Relaxed structures: HgS

In HgS, one S atom in 12 was replaced by As or Sb. All runs used one cell of 24 atoms, in which the atoms and the lattice relaxed.

HgS (P3221), relaxed in r2SCAN (VASP):
{"group": "P3_221", "cell": {"a": 4.272, "c": 9.654}, "sites": [["Hg", "3b", 0, 0.2565, "5/6"], ["S", "3a", 0, 0.5264, "1/3"]]}

HgS (P3221), relaxed in PBEsol (VASP):
{"group": "P3_221", "cell": {"a": 4.143, "c": 9.428}, "sites": [["Hg", "3a", 0, 0.7077, "1/3"], ["S", "3b", 0, 0.5017, "5/6"]]}

As substituting for S in HgS (P3221), 1 in 12, spin-polarized, relaxed in r2SCAN (VASP):
24
Lattice="8.5338 0.066 0.0136 -4.2098 7.4234 -0.0136 0.015 -0.0087 9.6549" pbc="T T T"
Hg 1.636 2.834 0
Hg -0.526 6.489 -0.002
Hg 3.752 6.498 0
S 2.211 0.037 1.624
S 0.15 3.818 1.57
S 2.24 7.455 1.561
S 4.427 3.721 1.651
Hg 3.699 1.008 3.21
Hg 7.926 1.008 3.227
Hg 1.646 4.737 3.189
Hg 5.897 4.695 3.242
As 1.074 1.844 4.827
S 5.267 1.787 4.829
S -1.071 5.446 4.826
S 3.198 5.521 4.827
Hg -0.962 3.699 6.445
Hg -3.075 7.359 6.428
Hg 1.132 7.446 6.413
Hg 3.295 3.785 6.466
S -1.058 1.924 8.031
S 1.024 5.685 8.004
S 3.247 2.03 8.085
S 5.352 5.659 8.094
Hg 5.898 2.781 9.657

As substituting for S in HgS (P3221), 1 in 12, spin-polarized, relaxed in PBEsol (VASP):
24
Lattice="8.2417 0.0364 0.0226 -4.0893 7.1557 -0.0226 0.0251 -0.0145 9.4405" pbc="T T T"
Hg 1.472 2.549 0
Hg -0.61 6.099 -0.005
Hg 3.534 6.121 0
S -0.009 3.646 1.531
S 2.019 7.159 1.536
S 2.003 0.016 1.591
S 4.137 3.574 1.619
Hg -2.638 4.626 3.149
Hg 1.491 4.674 3.113
Hg 7.593 1.076 3.167
Hg 3.427 1.154 3.185
S 5.165 1.823 4.726
As 1.11 1.894 4.72
S -0.979 5.37 4.715
S 3.137 5.404 4.72
Hg 5.351 0.014 6.292
Hg -0.689 3.53 6.256
Hg 3.327 3.614 6.327
Hg -2.839 7.099 6.274
S -0.962 1.728 7.849
S 1.052 5.355 7.821
S 3.187 1.801 7.91
S 5.216 5.313 7.905
Hg 5.612 2.507 9.445

Sb substituting for S in HgS (P3221), 1 in 12, spin-polarized, relaxed in r2SCAN (VASP):
24
Lattice="8.5928 0.1044 0.0014 -4.206 7.4938 -0.0014 0.0012 -0.0007 9.6856" pbc="T T T"
Hg 1.688 2.923 0
Hg 5.942 2.858 0.018
Hg 3.786 6.557 0
S 2.23 7.513 1.51
S 2.242 0.057 1.595
S 0.205 3.919 1.567
S 4.492 3.762 1.69
Hg 3.734 1.025 3.186
Hg 7.897 1.028 3.167
Hg 1.712 4.854 3.175
Hg 5.961 4.749 3.271
S 5.303 1.8 4.817
Sb 1.111 1.923 4.843
S 3.25 5.628 4.843
S -1.091 5.491 4.868
Hg 1.134 7.536 6.415
Hg -0.978 3.746 6.5
Hg 3.349 3.909 6.51
Hg -3.057 7.353 6.518
S 1.013 5.771 7.995
S -1.07 1.97 8.091
S 3.293 2.136 8.119
S 5.393 5.687 8.176
Hg -0.495 6.574 9.668

Sb substituting for S in HgS (P3221), 1 in 12, spin-polarized, relaxed in PBEsol (VASP) (doubtful):
24
Lattice="8.2791 0.0792 -0.0023 -4.0709 7.2095 0.0023 -0.0029 0.0017 9.5153" pbc="T T T"
Hg 1.508 2.612 0
Hg 5.634 2.601 0.017
Hg 3.562 6.17 0
S 0.034 3.726 1.527
S 2.014 7.199 1.498
S 2.05 0.036 1.568
S 4.195 3.628 1.661
Hg 7.581 1.066 3.086
Hg 3.518 1.163 3.137
Hg 1.539 4.756 3.112
Hg -2.627 4.651 3.208
S 5.213 1.845 4.726
Sb 1.125 1.951 4.758
S -1.012 5.439 4.789
S 3.162 5.48 4.758
Hg 5.338 0.052 6.307
Hg -0.754 3.63 6.378
Hg 3.346 3.713 6.404
Hg -2.87 7.101 6.43
S -0.997 1.795 7.947
S 1.041 5.449 7.854
S 3.207 1.894 7.988
S 5.225 5.346 8.018
Hg -0.567 6.181 9.498
